Relaxed structures: TiNi3Ge2

In TiNi3Ge2, one Ge atom in 12 was replaced by Si or Sn. All runs used one cell of 36 atoms, in which the atoms and the lattice relaxed.

Si substituting for Ge in TiNi3Ge2 (P63/mmc), 1 in 12, relaxed in r2SCAN:
{"group": "P31m", "cell": {"a": 6.92, "c": 10.849}, "sites": [["Ge", "1a", 0, 0, 0.8979], ["Ge", "2b", "1/3", "2/3", 0.6016], ["Ge", "2b", "1/3", "2/3", 0.8992], ["Ge", "3c", 0, 0.3333, 0.1004], ["Ge", "3c", 0, 0.3334, 0.3998], ["Ni", "1a", 0, 0, 0.1295], ["Ni", "1a", 0, 0, 0.3706], ["Ni", "2b", "1/3", "2/3", 0.1313], ["Ni", "2b", "1/3", "2/3", 0.3722], ["Ni", "3c", 0, 0.3254, 0.6298], ["Ni", "3c", 0, 0.3332, 0.8695], ["Ni", "3c", 0, 0.666, 0.9995], ["Ni", "3c", 0, 0.6732, 0.5021], ["Si", "1a", 0, 0, 0.5927], ["Ti", "3c", 0, 0.6664, 0.2502], ["Ti", "3c", 0, 0.6685, 0.7491]]}

Si substituting for Ge in TiNi3Ge2 (P63/mmc), 1 in 12, relaxed in PBEsol:
{"group": "P31m", "cell": {"a": 6.906, "c": 10.772}, "sites": [["Ge", "1a", 0, 0, 0.1036], ["Ge", "2b", "1/3", "2/3", 0.1019], ["Ge", "2b", "1/3", "2/3", 0.3974], ["Ge", "3c", 0, 0.6665, 0.6014], ["Ge", "3c", 0, 0.6667, 0.8985], ["Ni", "1a", 0, 0, 0.6296], ["Ni", "1a", 0, 0, 0.8704], ["Ni", "2b", "1/3", "2/3", 0.6284], ["Ni", "2b", "1/3", "2/3", 0.8686], ["Ni", "3c", 0, 0.3274, 0.4981], ["Ni", "3c", 0, 0.3339, 0.0004], ["Ni", "3c", 0, 0.6667, 0.1307], ["Ni", "3c", 0, 0.6743, 0.3698], ["Si", "1a", 0, 0, 0.4056], ["Ti", "3c", 0, 0.3318, 0.2508], ["Ti", "3c", 0, 0.3335, 0.7498]]}

Sn substituting for Ge in TiNi3Ge2 (P63/mmc), 1 in 12, relaxed in r2SCAN:
{"group": "P31m", "cell": {"a": 6.969, "c": 10.918}, "sites": [["Ge", "1a", 0, 0, 0.8984], ["Ge", "2b", "1/3", "2/3", 0.5984], ["Ge", "2b", "1/3", "2/3", 0.902], ["Ge", "3c", 0, 0.331, 0.3989], ["Ge", "3c", 0, 0.3339, 0.1008], ["Ni", "1a", 0, 0, 0.124], ["Ni", "1a", 0, 0, 0.3556], ["Ni", "2b", "1/3", "2/3", 0.1308], ["Ni", "2b", "1/3", "2/3", 0.3683], ["Ni", "3c", 0, 0.3346, 0.872], ["Ni", "3c", 0, 0.3471, 0.6359], ["Ni", "3c", 0, 0.6541, 0.4971], ["Ni", "3c", 0, 0.6673, 0.0012], ["Sn", "1a", 0, 0, 0.5966], ["Ti", "3c", 0, 0.6632, 0.7531], ["Ti", "3c", 0, 0.6659, 0.2497]]}

Sn substituting for Ge in TiNi3Ge2 (P63/mmc), 1 in 12, relaxed in PBEsol:
{"group": "P31m", "cell": {"a": 6.954, "c": 10.839}, "sites": [["Ge", "1a", 0, 0, 0.1018], ["Ge", "2b", "1/3", "2/3", 0.0993], ["Ge", "2b", "1/3", "2/3", 0.4007], ["Ge", "3c", 0, 0.6662, 0.8981], ["Ge", "3c", 0, 0.6686, 0.6023], ["Ni", "1a", 0, 0, 0.6429], ["Ni", "1a", 0, 0, 0.8745], ["Ni", "2b", "1/3", "2/3", 0.6321], ["Ni", "2b", "1/3", "2/3", 0.8691], ["Ni", "3c", 0, 0.3328, 0.9989], ["Ni", "3c", 0, 0.3452, 0.5029], ["Ni", "3c", 0, 0.6529, 0.3642], ["Ni", "3c", 0, 0.6658, 0.1285], ["Sn", "1a", 0, 0, 0.4016], ["Ti", "3c", 0, 0.3341, 0.7504], ["Ti", "3c", 0, 0.3368, 0.247]]}
